Computed properties of Co2OS (I-42d)

This crystal was built from Zn2OS (I-42d) by replacing Zn by Co.

Structure relaxed by r2SCAN in the program VASP. Relaxed separately: PBEsol (VASP) and the machine-learned potential PET-MAD-S 1.6.

Computing times, on virtual CPUs of a shared Intel Xeon server
Method | k-points | One run
r2SCAN (VASP) | 10×10×10 | 3.6 min on 12 CPUs
PBEsol (VASP) | 10×10×10 | 2.4 min on 2 CPUs
SCAN (VASP) | 10×10×10 | 23 min on 2 CPUs
HSE06 (VASP) | 5×5×5 | 33 min on 16 CPUs
PET-MAD-S 1.6 | n/a | under 1 s on 1 CPU
One run is the wall time to compute the 8-atom cell from scratch, at fixed geometry with those k-points, plus any analysis of its bands, orbitals and charges, which differs between methods.

The properties listed below are for a state without spin. A further run found that under PBEsol a magnetic state lies lower, so the missing moment comes from the set-up and isn't that functional's prediction. Bulk Co2OS was computed without spin, since parallel spins gain little or nothing in it. At its relaxed geometry under PBEsol, an antiparallel start keeps its moments and ends about 20 meV per magnetic atom lower, so the moment, gap and stability given are not the ground state's. The formation energy's elemental references include the S8 molecule. The density of states is a broadened average over interpolated bands, and can be 20% or more from the value at the Fermi level itself.

The crystal is tetragonal (I-42d). Its primitive cell in JSON:
{"lattice_angstrom": [[-2.2123, 2.2123, 4.9622], [2.2123, -2.2123, 4.9622], [2.2123, 2.2123, -4.9622]], "species": ["O", "O", "S", "S", "Co", "Co", "Co", "Co"], "fractional": [[0.75, 0.25, 0.5], [0.0, 0.0, 0.0], [0.25, 0.75, 0.5], [0.5, 0.5, 0.0], [0.6892, 0.625, 0.5642], [0.375, 0.9392, 0.0642], [0.0608, 0.125, 0.4358], [0.875, 0.3108, 0.9358]]}

At 0 K, PET-MAD-S 1.6 finds it unstable, with imaginary vibration at the zone centre (down to 62i cm⁻¹).

Formation energy (eV/atom): r2SCAN gives −0.470, PBEsol gives −0.546
Volume per atom (Å³): r2SCAN gives 12.14, PBEsol gives 11.88, PET-MAD-S 1.6 gives 12.14
Density of states at E_F (states/eV per atom): r2SCAN gives 1.03, PBEsol gives 0.99

It has no band gap in r2SCAN, and the states at the Fermi level are mainly Co d.